Cubic TiAg2Al from first principles

TiAg2Al was built from TiCu2Al (Fm-3m) by replacing Cu by Ag.

Method
PBEsol: plane-wave DFT (our DFT code), gave the structure
HSE06: hybrid DFT (our DFT code), relaxed for itself
PET-OMAD-S: machine-learned potential, relaxed for itself
mBEEF: meta-GGA DFT (VASP), relaxed for itself

Computing times, on virtual CPUs of a shared Intel Xeon server
Method | k-points | One run
PBEsol (our DFT code) | 12×12×12 | 34 s on 1 CPU
mBEEF (VASP) | 12×12×12 | not given
r2SCAN (VASP) | 12×12×12 | not given
HSE06 (our DFT code) | 10×10×10 | 65 s on 6 CPUs
PET-OMAD-S | n/a | under 1 s on 1 CPU
One run is the wall time to compute the 4-atom cell from scratch, at fixed geometry with those k-points, plus any analysis of its bands, orbitals and charges, which differs between methods.

The Fermi velocity is from interpolated bands, which at times puts it 10 to 20% too low. HSE06 tends to make a metal's bands too wide and its moments too large, so a GGA is often nearer to measurement. mBEEF is a meta-GGA that was fitted to molecules, solids and adsorption together. The density of states is a broadened average over interpolated bands, and can be 20% or more from the value at the Fermi level itself.

Structure
The crystal is cubic (Fm-3m). Its primitive cell in extended XYZ format, in Å:
4
Lattice="0 3.1824 3.1824 3.1824 0 3.1824 3.1824 3.1824 0" pbc="T T T"
Al 3.182 3.182 3.182
Ti 0 0 0
Ag 1.591 1.591 1.591
Ag 4.774 4.774 4.774

Properties
Property | Method and value
Formation energy (eV/atom) | PBEsol gives −0.127, HSE06 gives −0.042, PET-OMAD-S gives −0.113, mBEEF gives −0.173
Volume per atom (Å³) | PBEsol gives 16.12, HSE06 gives 16.49, PET-OMAD-S gives 16.08, mBEEF gives 16.27
Bulk modulus (GPa) | PBEsol gives 130, HSE06 gives 123, PET-OMAD-S gives 118
Density of states at E_F (states/eV per atom) | PBEsol gives 0.56, HSE06 gives 0.40, mBEEF gives 0.47
Shear modulus (GPa) | PBEsol gives 32, HSE06 gives 32, PET-OMAD-S gives 28
Highest phonon at Γ (cm⁻¹) | PBEsol gives 232, HSE06 gives 231, PET-OMAD-S gives 231
Mean Fermi velocity (10⁵ m/s) | PBEsol gives 4.1, HSE06 gives 5.7, mBEEF gives 4.7

It has no band gap in PBEsol, and the states at the Fermi level are mainly Ti d. It has none in HSE06 either.

Stability
At 0 K, PBEsol finds no imaginary vibration at the zone centre.